Relaxed structures: RuCoCu

Films of RuCoCu with (10-10) faces were cut to different thicknesses. Each has the bulk's composition, and bare surfaces. The in-plane lattice was held at the bulk's, and all atoms relaxed.

The (10-10) surface of RuCoCu (P-3m1), 4.5 Å film, spin-polarized, relaxed in PBEsol:
12
Lattice="2.5752 0 0 0 12.4179 0 0 0 16.7202" pbc="T T F"
Cu 0 11.324 6.668
Co 0 5.187 6.777
Ru 1.288 9.203 7.253
Ru 1.288 3.195 7.358
Cu 0 0.989 7.892
Co 0 7.196 7.891
Co 1.288 5.222 8.829
Cu 1.288 11.429 8.828
Ru 0 9.223 9.362
Ru 0 3.215 9.467
Co 1.288 7.231 9.943
Cu 1.288 1.094 10.053

The (10-10) surface of RuCoCu (P-3m1), 6.7 Å film, spin-polarized, relaxed in PBEsol:
18
Lattice="2.5752 0 0 0 12.4179 0 0 0 18.9523" pbc="T T F"
Cu 0 11.325 6.663
Co 0 5.279 6.754
Ru 1.288 3.231 7.245
Ru 1.288 9.183 7.285
Cu 0 1.032 7.916
Co 0 7.189 8.017
Co 1.288 5.199 8.78
Cu 1.288 11.438 8.767
Ru 0 3.151 9.488
Ru 0 9.267 9.465
Cu 1.288 0.98 10.185
Co 1.288 7.219 10.172
Co 0 5.229 10.935
Cu 0 11.386 11.036
Ru 1.288 3.235 11.667
Ru 1.288 9.187 11.707
Co 0 7.139 12.199
Cu 0 1.093 12.29

The (10-10) surface of RuCoCu (P-3m1), 8.9 Å film, spin-polarized, relaxed in PBEsol:
24
Lattice="2.5752 0 0 0 12.4179 0 0 0 21.1844" pbc="T T F"
Cu 0 11.298 6.651
Co 0 5.298 6.758
Ru 1.288 3.245 7.234
Ru 1.288 9.168 7.287
Cu 0 1.026 7.888
Co 0 7.175 8.091
Co 1.288 5.202 8.801
Cu 1.288 11.445 8.757
Ru 0 3.15 9.423
Ru 0 9.247 9.453
Cu 1.288 1.012 10.204
Co 1.288 7.233 10.22
Co 0 5.185 10.964
Cu 0 11.406 10.98
Ru 1.288 3.171 11.732
Ru 1.288 9.268 11.762
Cu 0 0.973 12.428
Co 0 7.216 12.383
Co 1.288 5.243 13.093
Cu 1.288 11.392 13.297
Ru 0 3.25 13.897
Ru 0 9.173 13.95
Co 1.288 7.12 14.427
Cu 1.288 1.12 14.534
